Relaxed structures: YOs2

The amount of Ca in YOs2 was varied, by putting it in place of one Y atom in cells of 36 and 12 atoms. In each cell the atoms and the lattice relaxed.

Ca substituting for Y in YOs2 (P63/mmc), 8.33% Ca, relaxed in r2SCAN (VASP):
{"group": "P31m", "cell": {"a": 9.132, "c": 8.911}, "sites": [["Ca", "1a", 0, 0, 0.4364], ["Os", "3c", 0, 0.1615, 0.7522], ["Os", "3c", 0, 0.3351, 0.9999], ["Os", "3c", 0, 0.3397, 0.4996], ["Os", "3c", 0, 0.5022, 0.2496], ["Os", "6d", 0.1611, 0.8273, 0.2498], ["Os", "6d", 0.1705, 0.505, 0.7492], ["Y", "1a", 0, 0, 0.0718], ["Y", "2b", "1/3", "2/3", 0.065], ["Y", "2b", "1/3", "2/3", 0.4341], ["Y", "3c", 0, 0.6677, 0.934], ["Y", "3c", 0, 0.672, 0.5645]]}

Ca substituting for Y in YOs2 (P63/mmc), 8.33% Ca, relaxed in PBEsol (VASP):
{"group": "P31m", "cell": {"a": 9.101, "c": 8.793}, "sites": [["Ca", "1a", 0, 0, 0.4364], ["Os", "3c", 0, 0.1616, 0.7519], ["Os", "3c", 0, 0.3342, 0.9998], ["Os", "3c", 0, 0.3382, 0.4997], ["Os", "3c", 0, 0.5033, 0.2496], ["Os", "6d", 0.1616, 0.8277, 0.2498], ["Os", "6d", 0.1708, 0.505, 0.7494], ["Y", "1a", 0, 0, 0.0711], ["Y", "2b", "1/3", "2/3", 0.0648], ["Y", "2b", "1/3", "2/3", 0.4343], ["Y", "3c", 0, 0.6673, 0.9344], ["Y", "3c", 0, 0.6712, 0.5643]]}

Ca substituting for Y in YOs2 (P63/mmc), 25% Ca, relaxed in r2SCAN (VASP) (doubtful):
12
Lattice="5.2709 0 0 -2.6355 4.5648 0 0 0 8.8973" pbc="T T T"
Y 0 3.043 0.625
Os 1.352 0.78 2.218
Os 3.919 0.78 2.218
Os 2.635 3.004 2.218
Ca 0 3.043 3.877
Os 0 0 4.444
Y 2.635 1.522 5.002
Os 0 1.567 6.677
Os -1.279 3.781 6.677
Os 1.279 3.781 6.677
Y 2.635 1.522 8.309
Os 0 0 8.89

Ca substituting for Y in YOs2 (P63/mmc), 25% Ca, relaxed in PBEsol (VASP):
12
Lattice="5.2556 0 0 -2.6278 4.5515 0 0 0 8.7733" pbc="T T T"
Y 0 3.034 0.615
Os 1.35 0.779 2.187
Os 3.906 0.779 2.187
Os 2.628 2.993 2.187
Ca 0 3.034 3.822
Os 0 0 4.382
Y 2.628 1.517 4.933
Os 0 1.564 6.584
Os -1.274 3.77 6.584
Os 1.274 3.77 6.584
Y 2.628 1.517 8.194
Os 0 0 8.766
